In4AlN5 (Imm2)

This crystal was built from In4AlP5 (Imm2; itself made from InP by substitution) by replacing P by N.

Structure relaxed by r2SCAN in our DFT code. Also run on that structure: the hybrid HSE06 (our DFT code). Relaxed separately: PBEsol (our DFT code).

Computing times, on virtual CPUs of a shared AMD EPYC server
Method | k-points | One run
r2SCAN (our DFT code) | 6×6×6 | 68 s on 1 CPU
r2SCAN (VASP) | 6×6×6 | not given
PBEsol (our DFT code) | 6×6×6 | 37 s on 1 CPU
MS-PBEl (VASP) | 6×6×6 | not given
SCAN (GPAW) | 6×6×6 | not given
HISS (our DFT code) | 5×5×5 | 85 s on 2 CPUs
HSE06 (our DFT code) | 5×5×5 | 69 s on 2 CPUs
One run is the wall time to compute the 10-atom cell from scratch, at fixed geometry with those k-points, plus any analysis of its bands, orbitals and charges, which differs between methods. Semilocal runs correct the energies, forces and stresses of HISS (our DFT code) and HSE06 (our DFT code) for a coarse k-mesh, and a single run's time leaves them out.

The hardness isn't simulated, but is estimated as 0.151 times the shear modulus, by Teter's empirical rule. In tests on known covalent crystals, that was typically within 20% of the measured hardness, and at times 50% off. It leaves out the hardening of real samples by alloying, dopants and other defects. The HSE06 k-mesh is coarse, which can put its gap about 0.1 eV off.

{"space_group": "Imm2 (No. 44)", "abc_angstrom": [3.428, 17.305, 4.862], "angles": [90, 90, 90], "sites": [["Al", "2a", 0, 0, 0.0057], ["N", "4d", 0, 0.3007, 0.2367], ["N", "4d", 0, 0.089, 0.2321], ["N", "2b", 0, 0.5, 0.3024], ["In", "4d", 0, 0.1961, 0.0007], ["In", "4d", 0, 0.4057, 0.0014]]}

At 0 K, PBEsol finds no imaginary vibration at the zone centre.

Property | r2SCAN | HSE06 | PBEsol
Band gap (eV) | 0.38 | 1.04 | 0.05
Formation energy (eV/atom) | −0.353 | n/a | −0.247
Volume per atom (Å³) | 14.42 | n/a | 14.34
Bulk modulus (GPa) | n/a | n/a | 146
Vickers hardness estimate (GPa) | n/a | n/a | 9.3
Harmonic-mean electron mass (m_e) | 0.068 | 0.113 | n/a

In r2SCAN the gap is nearly direct; the valence edge is mainly N p; the conduction edge is mainly In s and N s. The hybrid HISS in our DFT code disagrees on the band gap, giving 1.74 eV. MS-PBEl in the program VASP disagrees on the formation energy, giving −0.075 eV/atom.